Relaxed structures: MgZnGe2O6

In MgZnGe2O6, every Ge atom was replaced by Si or Sn. Each began in the structure of MgZnGe2O6, and the atoms and the lattice relaxed within its symmetry.

MgZnSi2O6 (R3), held on the lattice of MgZnGe2O6, relaxed in PBE (VASP):
{"group": "R3", "cell": {"a": 5.025, "c": 14.016}, "sites": [["Mg", "3a", 0, 0, 0.6354], ["O", "9b", 0.0118, 0.6236, 0.4253], ["O", "9b", 0.0457, 0.3424, 0.9011], ["Si", "3a", 0, 0, 0.1614], ["Si", "3a", 0, 0, 0.8404], ["Zn", "3a", 0, 0, 0.3833]]}
